Relaxed structures: Pd2In3

A uniaxial stress strained Pd2In3 along [0001]. Positive strain is tensile. The atoms and the rest of the lattice relaxed, so that the only stress is the imposed one.

Pd2In3 (P-3m1), relaxed in optB88-vdW (VASP):
{"group": "P-3m1", "cell": {"a": 4.599, "c": 5.635}, "sites": [["In", "1a", 0, 0, 0], ["In", "2d", "1/3", "2/3", 0.6442], ["Pd", "2d", "1/3", "2/3", 0.1506]]}

Pd2In3 (P-3m1), relaxed in TM (VASP):
{"group": "P-3m1", "cell": {"a": 4.52, "c": 5.551}, "sites": [["In", "1a", 0, 0, 0], ["In", "2d", "1/3", "2/3", 0.6438], ["Pd", "2d", "1/3", "2/3", 0.1479]]}

Pd2In3 (P-3m1), relaxed in BLYP (SIESTA):
{"group": "P-3m1", "cell": {"a": 4.779, "c": 5.782}, "sites": [["In", "1a", 0, 0, 0], ["In", "2d", "1/3", "2/3", 0.6448], ["Pd", "2d", "1/3", "2/3", 0.1511]]}

Pd2In3 (P-3m1), -2.4% uniaxial strain along [0001], relaxed in r2SCAN (our DFT code) (doubtful: the k-mesh, or the interpolation on it, may be too coarse):
{"group": "P-3m1", "cell": {"a": 4.59, "c": 5.44}, "sites": [["In", "1a", 0, 0, 0], ["In", "2d", "1/3", "2/3", 0.6448], ["Pd", "2d", "1/3", "2/3", 0.1481]]}

Pd2In3 (P-3m1), -2.4% uniaxial strain along [0001], relaxed in PBEsol (our DFT code) (doubtful: the k-mesh, or the interpolation on it, may be too coarse):
{"group": "P-3m1", "cell": {"a": 4.565, "c": 5.403}, "sites": [["In", "1a", 0, 0, 0], ["In", "2d", "1/3", "2/3", 0.6438], ["Pd", "2d", "1/3", "2/3", 0.1464]]}

Pd2In3 (P-3m1), -2.4% uniaxial strain along [0001], relaxed in optB88-vdW (VASP):
{"group": "P-3m1", "cell": {"a": 4.64, "c": 5.499}, "sites": [["In", "1a", 0, 0, 0], ["In", "2d", "1/3", "2/3", 0.6443], ["Pd", "2d", "1/3", "2/3", 0.1484]]}

Pd2In3 (P-3m1), -2.4% uniaxial strain along [0001], relaxed in r2SCAN+SOC (our DFT code):
{"group": "P-3m1", "cell": {"a": 4.587, "c": 5.442}, "sites": [["In", "1a", 0, 0, 0], ["In", "2d", "1/3", "2/3", 0.6447], ["Pd", "2d", "1/3", "2/3", 0.1481]]}

Pd2In3 (P-3m1), -2.4% uniaxial strain along [0001], relaxed in TM (VASP):
{"group": "P-3m1", "cell": {"a": 4.559, "c": 5.416}, "sites": [["In", "1a", 0, 0, 0], ["In", "2d", "1/3", "2/3", 0.6435], ["Pd", "2d", "1/3", "2/3", 0.1457]]}

Pd2In3 (P-3m1), -2.4% uniaxial strain along [0001], relaxed in HSE06 (our DFT code) (doubtful: the k-mesh, or the interpolation on it, may be too coarse):
{"group": "P-3m1", "cell": {"a": 4.616, "c": 5.359}, "sites": [["In", "1a", 0, 0, 0], ["In", "2d", "1/3", "2/3", 0.6451], ["Pd", "2d", "1/3", "2/3", 0.1464]]}

Pd2In3 (P-3m1), -2.4% uniaxial strain along [0001], relaxed in BLYP (SIESTA):
{"group": "P-3m1", "cell": {"a": 4.82, "c": 5.646}, "sites": [["In", "1a", 0, 0, 0], ["In", "2d", "1/3", "2/3", 0.6441], ["Pd", "2d", "1/3", "2/3", 0.1477]]}

Pd2In3 (P-3m1), -1.2% uniaxial strain along [0001], relaxed in r2SCAN (our DFT code) (doubtful: the k-mesh, or the interpolation on it, may be too coarse):
{"group": "P-3m1", "cell": {"a": 4.568, "c": 5.507}, "sites": [["In", "1a", 0, 0, 0], ["In", "2d", "1/3", "2/3", 0.6447], ["Pd", "2d", "1/3", "2/3", 0.1492]]}

Pd2In3 (P-3m1), -1.2% uniaxial strain along [0001], relaxed in PBEsol (our DFT code) (doubtful: the k-mesh, or the interpolation on it, may be too coarse):
{"group": "P-3m1", "cell": {"a": 4.543, "c": 5.47}, "sites": [["In", "1a", 0, 0, 0], ["In", "2d", "1/3", "2/3", 0.6438], ["Pd", "2d", "1/3", "2/3", 0.1475]]}

Pd2In3 (P-3m1), -1.2% uniaxial strain along [0001], relaxed in optB88-vdW (VASP):
{"group": "P-3m1", "cell": {"a": 4.619, "c": 5.567}, "sites": [["In", "1a", 0, 0, 0], ["In", "2d", "1/3", "2/3", 0.6443], ["Pd", "2d", "1/3", "2/3", 0.1495]]}

Pd2In3 (P-3m1), -1.2% uniaxial strain along [0001], relaxed in r2SCAN+SOC (our DFT code):
{"group": "P-3m1", "cell": {"a": 4.565, "c": 5.509}, "sites": [["In", "1a", 0, 0, 0], ["In", "2d", "1/3", "2/3", 0.6445], ["Pd", "2d", "1/3", "2/3", 0.1492]]}

Pd2In3 (P-3m1), -1.2% uniaxial strain along [0001], relaxed in TM (VASP):
{"group": "P-3m1", "cell": {"a": 4.538, "c": 5.483}, "sites": [["In", "1a", 0, 0, 0], ["In", "2d", "1/3", "2/3", 0.6439], ["Pd", "2d", "1/3", "2/3", 0.147]]}

Pd2In3 (P-3m1), -1.2% uniaxial strain along [0001], relaxed in HSE06 (our DFT code) (doubtful: the k-mesh, or the interpolation on it, may be too coarse):
{"group": "P-3m1", "cell": {"a": 4.603, "c": 5.425}, "sites": [["In", "1a", 0, 0, 0], ["In", "2d", "1/3", "2/3", 0.6455], ["Pd", "2d", "1/3", "2/3", 0.1474]]}

Pd2In3 (P-3m1), -1.2% uniaxial strain along [0001], relaxed in BLYP (SIESTA):
{"group": "P-3m1", "cell": {"a": 4.799, "c": 5.716}, "sites": [["In", "1a", 0, 0, 0], ["In", "2d", "1/3", "2/3", 0.6446], ["Pd", "2d", "1/3", "2/3", 0.1493]]}

Pd2In3 (P-3m1), +1.2% uniaxial strain along [0001], relaxed in r2SCAN (our DFT code) (doubtful: the k-mesh, or the interpolation on it, may be too coarse):
{"group": "P-3m1", "cell": {"a": 4.531, "c": 5.641}, "sites": [["In", "1a", 0, 0, 0], ["In", "2d", "1/3", "2/3", 0.6445], ["Pd", "2d", "1/3", "2/3", 0.1514]]}

Pd2In3 (P-3m1), +1.2% uniaxial strain along [0001], relaxed in PBEsol (our DFT code) (doubtful: the k-mesh, or the interpolation on it, may be too coarse):
{"group": "P-3m1", "cell": {"a": 4.505, "c": 5.602}, "sites": [["In", "1a", 0, 0, 0], ["In", "2d", "1/3", "2/3", 0.6437], ["Pd", "2d", "1/3", "2/3", 0.1495]]}

Pd2In3 (P-3m1), +1.2% uniaxial strain along [0001], relaxed in optB88-vdW (VASP):
{"group": "P-3m1", "cell": {"a": 4.581, "c": 5.702}, "sites": [["In", "1a", 0, 0, 0], ["In", "2d", "1/3", "2/3", 0.6441], ["Pd", "2d", "1/3", "2/3", 0.1518]]}

Pd2In3 (P-3m1), +1.2% uniaxial strain along [0001], relaxed in r2SCAN+SOC (our DFT code):
{"group": "P-3m1", "cell": {"a": 4.527, "c": 5.643}, "sites": [["In", "1a", 0, 0, 0], ["In", "2d", "1/3", "2/3", 0.6444], ["Pd", "2d", "1/3", "2/3", 0.1514]]}

Pd2In3 (P-3m1), +1.2% uniaxial strain along [0001], relaxed in TM (VASP):
{"group": "P-3m1", "cell": {"a": 4.505, "c": 5.616}, "sites": [["In", "1a", 0, 0, 0], ["In", "2d", "1/3", "2/3", 0.6437], ["Pd", "2d", "1/3", "2/3", 0.1487]]}

Pd2In3 (P-3m1), +1.2% uniaxial strain along [0001], relaxed in HSE06 (our DFT code) (doubtful: the k-mesh, or the interpolation on it, may be too coarse):
{"group": "P-3m1", "cell": {"a": 4.568, "c": 5.557}, "sites": [["In", "1a", 0, 0, 0], ["In", "2d", "1/3", "2/3", 0.6456], ["Pd", "2d", "1/3", "2/3", 0.1492]]}

Pd2In3 (P-3m1), +1.2% uniaxial strain along [0001], relaxed in BLYP (SIESTA):
{"group": "P-3m1", "cell": {"a": 4.757, "c": 5.855}, "sites": [["In", "1a", 0, 0, 0], ["In", "2d", "1/3", "2/3", 0.6452], ["Pd", "2d", "1/3", "2/3", 0.1532]]}

Pd2In3 (P-3m1), +2.4% uniaxial strain along [0001], relaxed in r2SCAN (our DFT code) (doubtful: the k-mesh, or the interpolation on it, may be too coarse):
{"group": "P-3m1", "cell": {"a": 4.515, "c": 5.708}, "sites": [["In", "1a", 0, 0, 0], ["In", "2d", "1/3", "2/3", 0.6445], ["Pd", "2d", "1/3", "2/3", 0.1526]]}

Pd2In3 (P-3m1), +2.4% uniaxial strain along [0001], relaxed in PBEsol (our DFT code) (doubtful: the k-mesh, or the interpolation on it, may be too coarse):
{"group": "P-3m1", "cell": {"a": 4.489, "c": 5.669}, "sites": [["In", "1a", 0, 0, 0], ["In", "2d", "1/3", "2/3", 0.6437], ["Pd", "2d", "1/3", "2/3", 0.1507]]}

Pd2In3 (P-3m1), +2.4% uniaxial strain along [0001], relaxed in optB88-vdW (VASP):
{"group": "P-3m1", "cell": {"a": 4.565, "c": 5.77}, "sites": [["In", "1a", 0, 0, 0], ["In", "2d", "1/3", "2/3", 0.644], ["Pd", "2d", "1/3", "2/3", 0.1532]]}

Pd2In3 (P-3m1), +2.4% uniaxial strain along [0001], relaxed in r2SCAN+SOC (our DFT code):
{"group": "P-3m1", "cell": {"a": 4.512, "c": 5.71}, "sites": [["In", "1a", 0, 0, 0], ["In", "2d", "1/3", "2/3", 0.6443], ["Pd", "2d", "1/3", "2/3", 0.1526]]}

Pd2In3 (P-3m1), +2.4% uniaxial strain along [0001], relaxed in TM (VASP):
{"group": "P-3m1", "cell": {"a": 4.49, "c": 5.682}, "sites": [["In", "1a", 0, 0, 0], ["In", "2d", "1/3", "2/3", 0.6439], ["Pd", "2d", "1/3", "2/3", 0.1497]]}

Pd2In3 (P-3m1), +2.4% uniaxial strain along [0001], relaxed in HSE06 (our DFT code) (doubtful: the k-mesh, or the interpolation on it, may be too coarse):
{"group": "P-3m1", "cell": {"a": 4.544, "c": 5.623}, "sites": [["In", "1a", 0, 0, 0], ["In", "2d", "1/3", "2/3", 0.6454], ["Pd", "2d", "1/3", "2/3", 0.1507]]}

Pd2In3 (P-3m1), +2.4% uniaxial strain along [0001], relaxed in BLYP (SIESTA):
{"group": "P-3m1", "cell": {"a": 4.737, "c": 5.924}, "sites": [["In", "1a", 0, 0, 0], ["In", "2d", "1/3", "2/3", 0.6451], ["Pd", "2d", "1/3", "2/3", 0.1545]]}

Pd2In3 (P-3m1), +2.4% uniaxial strain along [0001], other dimensions held, relaxed in r2SCAN (our DFT code) (doubtful: the k-mesh, or the interpolation on it, may be too coarse):
{"group": "P-3m1", "cell": {"a": 4.548, "c": 5.708}, "sites": [["In", "1a", 0, 0, 0], ["In", "2d", "1/3", "2/3", 0.6448], ["Pd", "2d", "1/3", "2/3", 0.1517]]}

Pd2In3 (P-3m1), +2.4% uniaxial strain along [0001], other dimensions held, relaxed in PBEsol (our DFT code) (doubtful: the k-mesh, or the interpolation on it, may be too coarse):
{"group": "P-3m1", "cell": {"a": 4.523, "c": 5.669}, "sites": [["In", "1a", 0, 0, 0], ["In", "2d", "1/3", "2/3", 0.644], ["Pd", "2d", "1/3", "2/3", 0.1497]]}

Pd2In3 (P-3m1), +2.4% uniaxial strain along [0001], other dimensions held, relaxed in optB88-vdW (VASP):
{"group": "P-3m1", "cell": {"a": 4.599, "c": 5.77}, "sites": [["In", "1a", 0, 0, 0], ["In", "2d", "1/3", "2/3", 0.6444], ["Pd", "2d", "1/3", "2/3", 0.1524]]}

Pd2In3 (P-3m1), +2.4% uniaxial strain along [0001], other dimensions held, relaxed in r2SCAN+SOC (our DFT code):
{"group": "P-3m1", "cell": {"a": 4.545, "c": 5.71}, "sites": [["In", "1a", 0, 0, 0], ["In", "2d", "1/3", "2/3", 0.6446], ["Pd", "2d", "1/3", "2/3", 0.1518]]}

Pd2In3 (P-3m1), +2.4% uniaxial strain along [0001], other dimensions held, relaxed in TM (VASP):
{"group": "P-3m1", "cell": {"a": 4.521, "c": 5.682}, "sites": [["In", "1a", 0, 0, 0], ["In", "2d", "1/3", "2/3", 0.6436], ["Pd", "2d", "1/3", "2/3", 0.1486]]}

Pd2In3 (P-3m1), +2.4% uniaxial strain along [0001], other dimensions held, relaxed in HSE06 (our DFT code) (doubtful: the k-mesh, or the interpolation on it, may be too coarse):
{"group": "P-3m1", "cell": {"a": 4.587, "c": 5.623}, "sites": [["In", "1a", 0, 0, 0], ["In", "2d", "1/3", "2/3", 0.6459], ["Pd", "2d", "1/3", "2/3", 0.1496]]}

Pd2In3 (P-3m1), +2.4% uniaxial strain along [0001], other dimensions held, relaxed in BLYP (SIESTA):
{"group": "P-3m1", "cell": {"a": 4.778, "c": 5.924}, "sites": [["In", "1a", 0, 0, 0], ["In", "2d", "1/3", "2/3", 0.6458], ["Pd", "2d", "1/3", "2/3", 0.1538]]}
